Relaxed structures: MgZnO2

One point defect at a time was put into strained MgZnO2: Mg vacancy; Zn-on-Mg antisite; Zn vacancy. The perfect cell has 28 atoms. Its lattice was held, and the atoms relaxed.

MgZnO2 (R-3m), under -1.6% of biaxial strain in the (0001) plane ({111} on the underlying cubic axes), relaxed in PBE (VASP):
{"group": "R-3m", "cell": {"a": 2.993, "c": 14.949}, "sites": [["Mg", "3b", 0, 0, 0.5], ["O", "6c", 0, 0, 0.2469], ["Zn", "3a", 0, 0, 0]]}

A neutral Mg vacancy in MgZnO2 (R-3m), under -1.6% of biaxial strain in the (0001) plane ({111} on the underlying cubic axes), 28-atom cell, spin-polarized, relaxed in PBE (VASP):
{"group": "R-3", "cell": {"a": 7.918, "c": 14.949}, "sites": [["Mg", "18f", 0.0511, 0.8073, 0.6676], ["O", "6c", 0, 0, 0.2517], ["O", "18f", 0.0433, 0.8077, 0.4122], ["O", "18f", 0.0468, 0.7916, 0.9117], ["Zn", "3b", 0, 0, 0.5], ["Zn", "18f", 0.0507, 0.8175, 0.1616]]}

A neutral Zn-on-Mg antisite in MgZnO2 (R-3m), under -1.6% of biaxial strain in the (0001) plane ({111} on the underlying cubic axes), 28-atom cell, relaxed in PBE (VASP):
{"group": "R-3", "cell": {"a": 7.918, "c": 14.949}, "sites": [["Mg", "18f", 0.0477, 0.8093, 0.6669], ["O", "6c", 0, 0, 0.2528], ["O", "18f", 0.0466, 0.8091, 0.4133], ["O", "18f", 0.0483, 0.8068, 0.9184], ["Zn", "3a", 0, 0, 0], ["Zn", "3b", 0, 0, 0.5], ["Zn", "18f", 0.0501, 0.8119, 0.1663]]}

A neutral Zn vacancy in MgZnO2 (R-3m), under -1.6% of biaxial strain in the (0001) plane ({111} on the underlying cubic axes), 28-atom cell, spin-polarized, relaxed in PBE (VASP):
{"group": "R-3", "cell": {"a": 7.918, "c": 14.949}, "sites": [["Mg", "3b", 0, 0, 0.5], ["Mg", "18f", 0.0497, 0.8164, 0.1626], ["O", "6c", 0, 0, 0.2476], ["O", "18f", 0.0438, 0.8085, 0.4181], ["O", "18f", 0.0497, 0.7958, 0.9101], ["Zn", "18f", 0.0554, 0.8055, 0.6677]]}
